Relaxed structures: ZrTiVSi3

Shear strain was applied to ZrTiVSi3 between [001] and [010]. The strain is the decrease of the right angle between them, in hundredths of a radian. Indices refer to the conventional cell of the ordered crystal (Amm2). Only the atoms relaxed in the strained cells.

ZrTiVSi3 (Amm2), relaxed in r2SCAN (VASP):
{"group": "Amm2", "cell": {"a": 3.645, "b": 3.733, "c": 13.681}, "sites": [["Si", "2a", 0, 0, 0.4595], ["Si", "2a", 0, 0, 0.733], ["Si", "2b", 0.5, 0, 0.2323], ["Ti", "2a", 0, 0, 0.0909], ["V", "2b", 0.5, 0, 0.5922], ["Zr", "2b", 0.5, 0, 0.892]]}

ZrTiVSi3 (Amm2), relaxed in AM05 (SIESTA):
{"group": "Amm2", "cell": {"a": 3.627, "b": 3.719, "c": 13.435}, "sites": [["Si", "2a", 0, 0, 0.4567], ["Si", "2a", 0, 0, 0.734], ["Si", "2b", 0.5, 0, 0.2334], ["Ti", "2a", 0, 0, 0.0904], ["V", "2b", 0.5, 0, 0.5922], ["Zr", "2b", 0.5, 0, 0.8932]]}

ZrTiVSi3 (Amm2), +0.75% shear strain between [001] and [010], relaxed in r2SCAN (VASP):
{"group": "Pm", "cell": {"a": 3.733, "b": 3.645, "c": 7.077, "beta": 104.86}, "sites": [["Si", "1a", 0.2679, 0, 0.5341], ["Si", "1a", 0.5397, 0, 0.0809], ["Si", "1b", 0.7682, 0.5, 0.5354], ["Ti", "1a", 0.9092, 0, 0.8181], ["V", "1b", 0.4076, 0.5, 0.8155], ["Zr", "1b", 0.1074, 0.5, 0.216]]}

ZrTiVSi3 (Amm2), +0.75% shear strain between [001] and [010], relaxed in PBEsol (Quantum ESPRESSO):
{"group": "Pm", "cell": {"a": 3.715, "b": 3.624, "c": 6.974, "beta": 105.02}, "sites": [["Si", "1a", 0.2672, 0, 0.5325], ["Si", "1a", 0.5417, 0, 0.0849], ["Si", "1b", 0.7672, 0.5, 0.5337], ["Ti", "1a", 0.9097, 0, 0.8188], ["V", "1b", 0.4076, 0.5, 0.8154], ["Zr", "1b", 0.1066, 0.5, 0.2146]]}

ZrTiVSi3 (Amm2), +0.75% shear strain between [001] and [010], relaxed in AM05 (SIESTA):
{"group": "Pm", "cell": {"a": 3.719, "b": 3.626, "c": 6.958, "beta": 105.07}, "sites": [["Si", "1a", 0.2671, 0, 0.5319], ["Si", "1a", 0.5425, 0, 0.0866], ["Si", "1b", 0.767, 0.5, 0.5332], ["Ti", "1a", 0.9098, 0, 0.8192], ["V", "1b", 0.4077, 0.5, 0.8156], ["Zr", "1b", 0.106, 0.5, 0.2135]]}

ZrTiVSi3 (Amm2), +1.5% shear strain between [001] and [010], relaxed in r2SCAN (VASP):
{"group": "Pm", "cell": {"a": 3.733, "b": 3.645, "c": 7.064, "beta": 104.46}, "sites": [["Si", "1a", 0.2688, 0, 0.534], ["Si", "1a", 0.5388, 0, 0.081], ["Si", "1b", 0.7687, 0.5, 0.5354], ["Ti", "1a", 0.9094, 0, 0.8181], ["V", "1b", 0.4075, 0.5, 0.8155], ["Zr", "1b", 0.1068, 0.5, 0.2159]]}

ZrTiVSi3 (Amm2), +1.5% shear strain between [001] and [010], relaxed in PBEsol (Quantum ESPRESSO):
{"group": "Pm", "cell": {"a": 3.715, "b": 3.624, "c": 6.961, "beta": 104.62}, "sites": [["Si", "1a", 0.2682, 0, 0.5324], ["Si", "1a", 0.541, 0, 0.085], ["Si", "1b", 0.7675, 0.5, 0.5337], ["Ti", "1a", 0.9099, 0, 0.8189], ["V", "1b", 0.4074, 0.5, 0.8154], ["Zr", "1b", 0.1059, 0.5, 0.2146]]}

ZrTiVSi3 (Amm2), +1.5% shear strain between [001] and [010], relaxed in AM05 (SIESTA):
{"group": "Pm", "cell": {"a": 3.719, "b": 3.626, "c": 6.944, "beta": 104.67}, "sites": [["Si", "1a", 0.2682, 0, 0.5319], ["Si", "1a", 0.5416, 0, 0.0866], ["Si", "1b", 0.7674, 0.5, 0.5332], ["Ti", "1a", 0.91, 0, 0.8192], ["V", "1b", 0.4075, 0.5, 0.8156], ["Zr", "1b", 0.1052, 0.5, 0.2135]]}

ZrTiVSi3 (Amm2), +2.25% shear strain between [001] and [010], relaxed in r2SCAN (VASP):
{"group": "Pm", "cell": {"a": 3.733, "b": 3.645, "c": 7.051, "beta": 104.06}, "sites": [["Si", "1a", 0.2696, 0, 0.534], ["Si", "1a", 0.538, 0, 0.081], ["Si", "1b", 0.7693, 0.5, 0.5354], ["Ti", "1a", 0.9096, 0, 0.8181], ["V", "1b", 0.4073, 0.5, 0.8155], ["Zr", "1b", 0.1061, 0.5, 0.2159]]}

ZrTiVSi3 (Amm2), +2.25% shear strain between [001] and [010], relaxed in PBEsol (Quantum ESPRESSO):
{"group": "Pm", "cell": {"a": 3.715, "b": 3.624, "c": 6.947, "beta": 104.22}, "sites": [["Si", "1a", 0.2691, 0, 0.5324], ["Si", "1a", 0.5402, 0, 0.085], ["Si", "1b", 0.7679, 0.5, 0.5338], ["Ti", "1a", 0.9102, 0, 0.8189], ["V", "1b", 0.4073, 0.5, 0.8154], ["Zr", "1b", 0.1052, 0.5, 0.2145]]}

ZrTiVSi3 (Amm2), +2.25% shear strain between [001] and [010], relaxed in AM05 (SIESTA):
{"group": "Pm", "cell": {"a": 3.719, "b": 3.626, "c": 6.931, "beta": 104.27}, "sites": [["Si", "1a", 0.2694, 0, 0.5319], ["Si", "1a", 0.5408, 0, 0.0867], ["Si", "1b", 0.7679, 0.5, 0.5332], ["Ti", "1a", 0.9102, 0, 0.8192], ["V", "1b", 0.4073, 0.5, 0.8156], ["Zr", "1b", 0.1044, 0.5, 0.2134]]}
